Relaxed structures from a DFT study of Y on Si's site in Si2ON2 (Cmc21)

They can include metastable forms and reference structures, such as a clean host or a free molecule. Learned potentials proposed many of the starting structures, and made any amorphous part.

A periodic cell (N32O16Si31Y, charge +3), relaxed in DD-RSH-CAM:
80
Lattice="8.8846 -5.5009 0 -8.8846 -5.5009 0 0 -5.5009 -9.712" pbc="T T T"
Si -2.855 -12.928 -9.677
O 4.449 -12.544 -9.702
Si -1.61 -10.18 -9.694
O -4.419 -12.564 -9.608
Si 7.185 -10.162 -9.607
Si 1.522 -10.074 -9.6
O -0.185 -15.208 -9.531
O -0.033 -9.831 -9.548
N -1.947 -11.682 -8.928
N 6.83 -11.672 -8.908
N 2 -11.587 -8.913
N -2.514 -8.928 -8.938
N 6.235 -8.933 -8.907
N 2.418 -8.793 -8.884
N -6.049 -10.292 -8.805
N -6.527 -11.414 -8.69
Si 1.609 -11.88 -7.259
Si -1.531 -11.84 -7.262
Si -2.827 -9.098 -7.255
Si -1.615 -6.32 -7.269
Si -5.975 -9.301 -7.178
Si 2.845 -9.063 -7.216
Si 5.972 -9.056 -7.227
O -0.02 -6.624 -7.207
O 0.04 -12.155 -7.098
Si 1.524 -6.327 -7.109
O -4.397 -9.456 -7.03
O 4.403 -9.326 -6.978
N -6.393 -7.715 -6.608
N -2.464 -13.062 -6.5
N 1.961 -10.36 -6.501
N -1.868 -10.317 -6.502
N 6.901 -10.325 -6.498
N -2.462 -7.596 -6.5
N 2.431 -7.584 -6.447
N 1.911 -4.87 -6.359
Si -6.027 -7.525 -4.896
Si -2.88 -7.458 -4.851
Si -1.515 -10.182 -4.831
Si 1.638 -10.218 -4.819
Si 2.922 -7.437 -4.818
Si 6.037 -7.405 -4.841
Si -1.617 -4.685 -4.834
O -4.462 -7.281 -4.655
Si 1.511 -4.701 -4.743
O 4.47 -7.09 -4.612
O -0.049 -4.481 -4.504
O 0.062 -9.869 -4.447
N 1.965 -11.777 -4.166
N -1.937 -11.668 -4.077
N -2.415 -8.927 -4.057
N 2.571 -8.944 -4.095
N 6.425 -8.905 -4.084
N -2.04 -6.181 -4.072
N 1.969 -6.206 -4.053
N -6.457 -8.97 -4.018
Si 1.542 -6.364 -2.46
Si -7.256 -6.315 -2.473
Si 3.014 -9.15 -2.442
Si -2.896 -9.077 -2.427
Si -1.635 -6.314 -2.43
Si 7.33 -6.314 -2.423
Si 2.881 -3.589 -2.385
Si -2.779 -3.547 -2.422
O 0.031 -11.884 -2.207
O -4.447 -9.328 -2.168
O -0.023 -6.716 -2.225
O 4.55 -9.25 -2.131
N 2.046 -10.338 -1.851
Y 0.212 -9.128 -1.742
N 2.372 -7.647 -1.666
N -1.945 -4.838 -1.655
N -1.981 -10.305 -1.646
N -6.504 -7.626 -1.622
N -2.376 -7.635 -1.622
N 6.534 -7.584 -1.638
N 2.18 -5.013 -1.492
Si 2.993 -6.682 -0.412
Si -2.837 -1.933 -0.01
Si 2.926 -1.882 -0.027

A periodic cell (N32O16Si31Y, charge +2, net moment 1 μB), relaxed in DD-RSH-CAM:
80
Lattice="8.8846 -5.5009 0 -8.8846 -5.5009 0 0 -5.5009 -9.712" pbc="T T T"
Si 2.847 -12.861 -9.659
Si 1.531 -10.181 -9.671
O -4.418 -12.692 -9.643
O 4.448 -12.487 -9.605
Si 2.805 -7.509 -9.649
Y -4.853 -10.382 -9.51
O -0.062 -9.885 -9.489
N -2.644 -9.01 -8.976
N -2.48 -14.459 -8.916
N 2.681 -14.31 -8.87
N -2.065 -11.686 -8.925
N 6.899 -11.743 -8.95
N 1.926 -11.647 -8.894
N 2.431 -8.965 -8.887
N -6.571 -11.664 -8.833
Si -1.595 -11.845 -7.253
Si -1.546 -6.327 -7.264
Si 1.638 -6.25 -7.311
Si 1.549 -11.797 -7.232
Si -2.884 -9.09 -7.233
Si 5.968 -9.091 -7.216
Si -6.074 -8.99 -7.224
Si 2.806 -9.048 -7.211
O 0.029 -6.531 -7.202
O -0.031 -12.113 -7.077
O -4.459 -9.46 -7.098
O 4.399 -9.329 -7.065
N -2.503 -13.095 -6.501
N 6.873 -10.353 -6.506
N -6.94 -10.268 -6.476
N -1.968 -10.338 -6.516
N 1.933 -10.311 -6.453
N -2.464 -7.588 -6.528
N 2.403 -7.559 -6.46
N 2.447 -13.022 -6.439
Si -2.887 -7.442 -4.859
Si -1.582 -10.21 -4.845
Si 1.557 -10.165 -4.792
Si -6.04 -7.403 -4.789
Si 2.81 -7.377 -4.827
Si 5.945 -7.442 -4.844
Si -1.617 -4.693 -4.837
Si 1.522 -4.64 -4.828
O -0.025 -9.936 -4.575
O -4.449 -7.178 -4.623
O 4.393 -7.131 -4.614
O -0.063 -4.375 -4.617
N -2.01 -11.71 -4.098
N -2.5 -8.953 -4.117
N 6.291 -8.974 -4.082
N 2.442 -8.88 -4.058
N -1.99 -6.2 -4.088
N 1.932 -6.125 -4.053
N 1.996 -11.638 -4.005
N -6.484 -8.887 -4.042
Si -2.936 -9.075 -2.483
Si 7.256 -6.39 -2.453
Si 2.757 -8.961 -2.406
Si -7.39 -6.356 -2.385
Si -1.589 -6.351 -2.437
Si 1.546 -6.263 -2.397
Si -2.951 -3.618 -2.424
Si 2.806 -3.546 -2.395
O -0.072 -12.124 -2.211
O -4.492 -9.287 -2.202
O -0.029 -6.511 -2.17
O 4.324 -9.414 -2.006
N -2.121 -10.395 -1.683
N 1.776 -10.249 -1.701
N -2.415 -7.647 -1.675
N 6.38 -7.646 -1.672
N -6.479 -7.564 -1.6
N 2.435 -7.505 -1.627
N -2.123 -4.898 -1.627
N 1.939 -4.79 -1.613
O 0.81 -9.817 -0.941
Si -2.827 -7.482 -0.04
Si 6.833 -4.808 -0.045
Si -1.598 -4.71 -0.003
Si -2.929 -1.967 -0.027

A periodic cell (N32O16Si31Y, charge +1, net moment 2 μB), relaxed in DD-RSH-CAM:
80
Lattice="8.8846 -5.5009 0 -8.8846 -5.5009 0 0 -5.5009 -9.712" pbc="T T T"
Si 2.847 -12.881 -9.688
O 4.431 -12.487 -9.688
Y -4.94 -10.408 -9.659
Si 1.514 -10.21 -9.693
Si 7.207 -10.214 -9.709
Si 2.782 -7.541 -9.666
O -4.455 -12.692 -9.636
O -0.07 -9.895 -9.498
O -0.112 -15.329 -9.4
N -2.663 -8.978 -8.99
N -2.514 -14.445 -8.926
N 2.701 -14.324 -8.888
N -6.651 -11.698 -8.882
N -2.09 -11.666 -8.938
N 1.905 -11.681 -8.922
N 6.887 -11.713 -8.948
N 2.427 -9.004 -8.91
Si -1.615 -11.83 -7.271
Si 1.536 -11.819 -7.257
Si 5.971 -9.083 -7.254
Si -1.561 -6.319 -7.293
Si 1.603 -6.267 -7.343
Si -2.904 -9.071 -7.249
Si 2.813 -9.067 -7.236
Si -6.068 -9.014 -7.245
O 0.012 -6.569 -7.155
O -0.047 -12.096 -7.094
O 4.398 -9.33 -7.064
O -4.467 -9.433 -7.045
N -2.509 -13.079 -6.511
N 2.419 -13.05 -6.459
N -6.939 -10.294 -6.504
N -1.98 -10.321 -6.526
N 1.941 -10.334 -6.481
N 6.871 -10.341 -6.518
N -2.474 -7.58 -6.528
N 2.413 -7.568 -6.494
Si -1.578 -10.185 -4.855
Si -2.895 -7.442 -4.862
Si 2.829 -7.392 -4.865
Si -1.614 -4.692 -4.862
Si 1.527 -4.671 -4.859
Si 1.563 -10.182 -4.823
Si -6.052 -7.432 -4.814
Si 5.977 -7.423 -4.848
O -0.011 -9.915 -4.611
O -4.467 -7.19 -4.64
O 4.41 -7.138 -4.621
O -0.051 -4.409 -4.632
N -1.981 -11.686 -4.095
N -6.481 -8.922 -4.069
N -2.487 -8.939 -4.101
N 2.464 -8.902 -4.097
N 6.358 -8.94 -4.096
N -2.022 -6.181 -4.093
N 1.932 -6.159 -4.081
N 1.972 -11.669 -4.036
Si -2.919 -9.092 -2.45
Si 2.839 -8.962 -2.458
Si -7.319 -6.348 -2.381
Si -1.617 -6.342 -2.443
Si 1.522 -6.303 -2.428
Si 7.297 -6.299 -2.43
Si 2.811 -3.595 -2.422
Si -2.853 -3.549 -2.436
O -0.007 -11.941 -2.16
O -4.492 -9.328 -2.238
O -0.052 -6.548 -2.213
O 4.428 -9.272 -2.078
N -2.075 -10.351 -1.653
N 2.278 -10.411 -1.708
N -2.466 -7.614 -1.676
N 6.481 -7.601 -1.665
N -6.495 -7.632 -1.623
N 2.389 -7.557 -1.649
N -2.094 -4.869 -1.641
N 1.926 -4.834 -1.639
Si -2.855 -7.493 -0.025
Si -1.621 -4.687 -0.001
Si -2.913 -1.897 -0.036

A periodic cell (N32O16Si31Y, net moment 1 μB), relaxed in DD-RSH-CAM:
80
Lattice="8.8846 -5.5009 0 -8.8846 -5.5009 0 0 -5.5009 -9.712" pbc="T T T"
Si -3.038 -12.877 -9.699
Si -1.555 -10.207 -9.674
Si -2.777 -7.415 -9.707
O -4.588 -12.463 -9.627
Si 6.978 -10.061 -9.6
O 0.031 -9.993 -9.465
O -0.562 -14.884 -9.165
N 2.02 -11.745 -8.969
N 2.545 -9.027 -8.974
N -2.042 -11.689 -8.924
N 6.893 -11.636 -8.903
N -6.053 -8.863 -8.899
N -2.429 -8.914 -8.92
N 5.905 -8.913 -8.922
N 1.786 -6.379 -8.947
Si 1.589 -11.904 -7.312
Si -1.56 -11.844 -7.281
Si -5.874 -9.102 -7.274
Si 2.823 -9.112 -7.281
Si 1.547 -6.364 -7.305
Si -2.793 -9.069 -7.239
Si 5.878 -9.036 -7.215
Si -1.589 -6.267 -7.248
O 0.008 -12.179 -7.131
O -0.03 -6.508 -6.964
O -4.331 -9.392 -6.903
O 4.351 -9.346 -6.833
N -6.842 -10.366 -6.567
N 1.925 -10.382 -6.563
N -2.488 -13.052 -6.493
N 2.511 -13.125 -6.534
N -1.868 -10.323 -6.505
N 6.833 -10.289 -6.502
N -2.442 -7.559 -6.494
N 2.418 -7.619 -6.528
Si 1.594 -10.235 -4.898
Si -6 -7.511 -4.895
Si 2.894 -7.457 -4.907
Si -1.563 -4.674 -4.866
Si 1.596 -4.743 -4.911
Si -1.524 -10.159 -4.834
Si -2.859 -7.42 -4.84
Si 6.053 -7.4 -4.822
O 0.024 -4.469 -4.706
O 0.05 -9.893 -4.587
O -4.443 -7.199 -4.62
O 4.464 -7.172 -4.628
N 1.906 -11.794 -4.212
N 2.554 -8.982 -4.167
N -6.416 -8.995 -4.12
N -2.422 -8.905 -4.067
N 6.528 -8.879 -4.071
N 1.985 -6.236 -4.109
N -2.001 -6.148 -4.067
N -1.942 -11.641 -4.046
Si 3.068 -9.044 -2.555
Si -7.259 -6.441 -2.554
Si 2.844 -3.654 -2.459
Si -2.898 -9.043 -2.423
Si 1.569 -6.403 -2.449
Si -1.58 -6.341 -2.41
Si 7.343 -6.227 -2.375
Si -2.692 -3.535 -2.412
O -4.465 -9.348 -2.262
O 4.603 -9.24 -2.23
O -0.007 -6.683 -2.243
O 0.077 -11.759 -2.149
N 2.318 -10.472 -1.969
N -6.504 -7.68 -1.694
N 2.444 -7.698 -1.666
N 1.978 -4.916 -1.678
N -2.07 -10.294 -1.596
N -2.523 -7.555 -1.635
N 6.633 -7.581 -1.623
N -1.902 -4.834 -1.637
Y 1.247 -9.959 -0.07
Si 3.013 -7.433 -0.007
O 4.557 -7.006 -0.01
Si 1.608 -4.759 -0.001
Si 2.767 -1.974 0

A periodic cell (N32O16Si31Y, charge -1), relaxed in DD-RSH-CAM:
80
Lattice="8.8846 -5.5009 0 -8.8846 -5.5009 0 0 -5.5009 -9.712" pbc="T T T"
Si -3.028 -12.891 -9.705
O 4.558 -12.453 -9.695
Si -1.57 -10.204 -9.686
Si 1.601 -10.248 -9.71
O -4.573 -12.483 -9.602
Si 7.018 -10.074 -9.625
O 0.016 -9.987 -9.474
O -0.52 -14.898 -9.203
N 2.013 -11.729 -8.957
N 2.538 -9.021 -8.968
N -2.037 -11.691 -8.932
N 6.913 -11.649 -8.912
N -2.449 -8.917 -8.924
N 5.936 -8.929 -8.937
N -5.997 -8.825 -8.87
N 1.8 -6.386 -8.93
Si 1.596 -11.888 -7.299
Si -1.556 -11.844 -7.289
Si -5.864 -9.08 -7.25
Si 2.819 -9.105 -7.275
Si 1.562 -6.357 -7.296
Si -1.575 -6.269 -7.255
Si -2.791 -9.068 -7.238
Si 5.887 -9.044 -7.232
O 0.012 -12.174 -7.134
O -4.322 -9.386 -6.864
O 4.358 -9.343 -6.855
O -0.019 -6.502 -6.949
N -6.835 -10.355 -6.559
N -2.48 -13.059 -6.508
N 2.51 -13.111 -6.515
N 1.925 -10.371 -6.548
N -1.866 -10.324 -6.511
N 6.838 -10.293 -6.508
N -2.43 -7.558 -6.497
N 2.425 -7.612 -6.521
Si 1.61 -10.227 -4.867
Si -6.007 -7.499 -4.873
Si 2.899 -7.46 -4.894
Si -1.565 -4.673 -4.867
Si 1.601 -4.739 -4.9
Si -1.519 -10.169 -4.836
Si -2.854 -7.426 -4.842
Si 6.051 -7.404 -4.837
O 4.47 -7.146 -4.657
O 0.022 -4.468 -4.711
O 0.049 -9.901 -4.596
O -4.435 -7.21 -4.624
N 1.925 -11.782 -4.196
N 2.567 -8.968 -4.174
N -1.953 -11.648 -4.062
N -6.415 -8.994 -4.113
N -2.416 -8.91 -4.075
N 6.513 -8.885 -4.08
N 1.988 -6.231 -4.101
N -2 -6.15 -4.072
Si 2.979 -9.116 -2.52
Si -7.252 -6.367 -2.515
Si -2.894 -9.062 -2.43
Si 1.579 -6.405 -2.436
Si -1.585 -6.339 -2.412
Si 7.345 -6.27 -2.391
Si 2.836 -3.636 -2.446
Si -2.752 -3.542 -2.422
O -4.464 -9.359 -2.269
O 4.559 -9.231 -2.26
O 0.041 -11.948 -2.194
O -0.009 -6.66 -2.245
N 2.187 -10.43 -1.956
N -6.498 -7.676 -1.693
N 1.978 -4.911 -1.67
N -2.056 -10.318 -1.619
N 2.448 -7.68 -1.647
N -2.52 -7.568 -1.643
N 6.576 -7.59 -1.633
N -1.933 -4.834 -1.644
Y 1.322 -9.95 -0.076
Si 3.018 -7.407 -0.004
Si 2.769 -1.97 -0.015
Si -2.79 -1.909 -0.002

A periodic cell (N32O16Si31Y, net moment 1 μB), relaxed in DD-RSH-CAM:
80
Lattice="8.8846 -5.5009 0 -8.8846 -5.5009 0 0 -5.5009 -9.712" pbc="T T T"
Si -3.013 -12.875 -9.683
Si -1.568 -10.205 -9.676
O -4.574 -12.464 -9.554
Si 6.992 -10.138 -9.546
O 0.018 -9.982 -9.476
N 2.025 -11.717 -8.97
N 2.483 -8.968 -8.98
N 1.841 -6.254 -8.997
O -0.501 -15.231 -8.945
N 2.697 -14.369 -8.906
N -2.026 -11.688 -8.917
N 6.748 -11.685 -8.866
N -2.451 -8.936 -8.914
N 5.996 -8.9 -8.916
Si 1.598 -11.875 -7.31
Si -1.554 -11.835 -7.269
Si -5.932 -9.084 -7.291
Si 2.812 -9.078 -7.287
Si -1.624 -6.29 -7.254
Si 1.531 -6.313 -7.272
Si -2.819 -9.08 -7.233
Si 5.904 -9.034 -7.207
O 0.017 -12.152 -7.139
O -0.039 -6.566 -7.095
O -4.373 -9.379 -6.96
O 4.354 -9.31 -6.895
N 1.927 -10.352 -6.57
N -2.456 -13.059 -6.484
N 2.506 -13.107 -6.534
N -6.855 -10.356 -6.545
N -1.899 -10.329 -6.483
N 6.821 -10.313 -6.486
N -2.434 -7.586 -6.468
N 2.429 -7.572 -6.546
Si 1.615 -10.221 -4.89
Si -6.007 -7.501 -4.89
Si 2.925 -7.452 -4.908
Si -1.566 -4.682 -4.857
Si 1.603 -4.746 -4.884
Si -1.511 -10.157 -4.816
Si -2.86 -7.435 -4.82
Si 6.08 -7.389 -4.814
O 4.492 -7.129 -4.659
O 0.025 -4.502 -4.705
O 0.061 -9.87 -4.597
O -4.442 -7.215 -4.614
N 1.91 -11.785 -4.214
N 2.601 -8.976 -4.199
N -6.401 -9 -4.121
N 6.553 -8.872 -4.074
N -2.008 -6.152 -4.059
N 1.992 -6.246 -4.101
N -1.909 -11.641 -4.021
N -2.414 -8.912 -4.039
Si 3.063 -9.13 -2.557
Si -7.183 -6.35 -2.526
Si 2.85 -3.666 -2.462
Si -2.885 -9.059 -2.394
Si 1.558 -6.425 -2.447
Si -1.601 -6.334 -2.405
Si 7.404 -6.236 -2.351
Si -2.684 -3.51 -2.418
O 4.622 -9.094 -2.264
O -4.454 -9.384 -2.232
O -0.027 -6.695 -2.227
O 0.119 -11.777 -2.111
N 2.398 -10.491 -1.946
N 2.362 -7.75 -1.652
N -6.495 -7.698 -1.708
N 1.977 -4.931 -1.682
N -1.995 -10.279 -1.564
N -2.536 -7.553 -1.621
N 6.672 -7.578 -1.604
N -1.924 -4.83 -1.636
Y 1.126 -9.663 -0.408
O 4.514 -7.075 -0.065
Si 2.814 -1.984 -0.07
Si 2.971 -7.447 -0.016
Si 1.591 -4.746 -0.014
Si -2.821 -1.957 -0.006

A periodic cell (N32O16Si31Y, charge +1), relaxed in DD-RSH-CAM:
80
Lattice="8.8846 -5.5009 0 -8.8846 -5.5009 0 0 -5.5009 -9.712" pbc="T T T"
O -4.342 -12.81 -9.638
Si 2.885 -12.822 -9.61
O 4.471 -12.397 -9.551
Si 1.526 -10.161 -9.642
Si 2.873 -7.518 -9.616
Y -4.756 -10.396 -9.46
O -0.076 -9.882 -9.543
N 7.106 -11.698 -9.076
N -2.163 -14.494 -9.018
N -2.081 -11.657 -8.967
N -2.63 -8.942 -9.011
N 2.733 -14.297 -8.86
N -6.435 -11.673 -8.758
N 1.939 -11.618 -8.849
N 2.4 -8.945 -8.844
Si 6.09 -9.128 -7.377
Si -1.465 -6.312 -7.364
Si -1.603 -11.832 -7.295
Si -2.861 -9.041 -7.274
Si 1.714 -6.27 -7.265
Si 1.559 -11.778 -7.194
O 4.487 -9.336 -7.234
Si 2.879 -9.065 -7.193
Si -6.056 -8.982 -7.208
O 0.108 -6.544 -7.188
O -0.03 -12.055 -7.077
O -4.434 -9.419 -7.081
N -2.497 -13.117 -6.572
N 6.935 -10.361 -6.556
N -1.99 -10.326 -6.568
N -2.43 -7.547 -6.579
N 2.413 -13.03 -6.398
N -6.894 -10.272 -6.438
N 2.011 -10.319 -6.385
N 2.442 -7.598 -6.395
Si -1.629 -10.226 -4.891
Si 5.912 -7.497 -4.913
Si -2.891 -7.434 -4.903
Si -1.626 -4.699 -4.872
Si 1.524 -4.629 -4.802
Si 1.524 -10.168 -4.742
Si -6.06 -7.377 -4.743
Si 2.777 -7.419 -4.743
O -4.459 -7.146 -4.656
O -0.068 -9.977 -4.637
O 4.369 -7.204 -4.59
O -0.069 -4.364 -4.62
N -2.056 -11.746 -4.187
N -2.535 -8.958 -4.169
N 6.228 -9.015 -4.11
N -1.994 -6.201 -4.12
N -6.495 -8.869 -4.003
N 1.929 -6.116 -4.012
N 1.963 -11.624 -3.913
N 2.311 -8.878 -3.926
Si -2.901 -9.109 -2.501
Si 7.18 -6.428 -2.534
Si -1.63 -6.319 -2.462
Si 1.526 -6.224 -2.355
Si -3.111 -3.619 -2.443
Si 2.824 -3.513 -2.361
O 8.713 -6.832 -2.251
Si -7.525 -6.361 -2.305
O -4.475 -9.264 -2.215
Si 2.483 -9.019 -2.233
O -0.064 -6.397 -2.166
O 4.141 -9.464 -1.954
N -2.027 -10.409 -1.796
N -2.381 -7.656 -1.723
N 6.23 -7.625 -1.736
N 1.336 -10.251 -1.595
N -6.489 -7.529 -1.555
N -2.229 -4.882 -1.645
N 1.97 -4.768 -1.576
N 2.341 -7.49 -1.541
O 0.361 -9.969 -0.55
Si -1.297 -10.24 -0.259
Si -2.729 -7.557 -0.065
Si -2.89 -1.835 -0.056
Si -1.624 -4.672 -0.042
